Crystal record: FePtB (Ima2)

This crystal was derived from FeNiB (Ima2; itself made from Co2B by substitution) by replacing Ni by Pt.

We optimised the atoms and lattice with plane-wave PBEsol in VASP, keeping the symmetry. We then ran all-electron LDA (FLEUR) on the result. For comparison we relaxed it with the machine-learned potential MACE-MPA-0.

Computing times, on virtual CPUs of a shared Intel Xeon server
Method | k-points | One run
PBEsol (VASP) | 12×12×12 | not given
LDA (FLEUR) | 12×12×12 | 12 min on 8 CPUs
MACE-MPA-0 | n/a | under 1 s on 1 CPU
One run is the wall time to compute the 6-atom cell from scratch, at fixed geometry with those k-points, plus any analysis of its bands, orbitals and charges, which differs between methods.

A machine-learned potential finds that this structure, once disturbed, distorts and gains at least 11 meV per atom. The density of states is a broadened average over interpolated bands, and can be 20% or more from the value at the Fermi level itself. Bulk FePtB was computed with parallel spins. At its relaxed geometry under PBEsol, the lower of two antiparallel starts ends within 15 meV per magnetic atom, so the true order is left open.

The crystal is orthorhombic (Ima2). Its primitive cell in extended XYZ format, in Å:
6
Lattice="2.6395 2.6137 -2.2943 -2.6395 2.6137 2.2943 2.6395 -2.6137 2.2943" pbc="T T T"
B 0 1.262 0
B 0 1.262 2.294
Fe 0.903 -0.364 1.147
Fe 1.737 2.249 1.147
Pt -0.852 3.023 1.147
Pt 3.491 0.409 1.147

Property | Method and value
Formation energy (eV/atom) | PBEsol gives −0.145, MACE-MPA-0 gives −0.114
Spin moment per atom (μB) | PBEsol gives 0.78, LDA gives 0.71
Volume per atom (Å³) | PBEsol gives 10.55, MACE-MPA-0 gives 10.98
Density of states at E_F (states/eV per atom) | PBEsol gives 0.74, LDA gives 0.79

It has no band gap in PBEsol, and the states at the Fermi level are mainly Fe d and Pt d.

At 0 K, MACE-MPA-0 finds it unstable, with imaginary vibration at the zone centre (down to 111i cm⁻¹).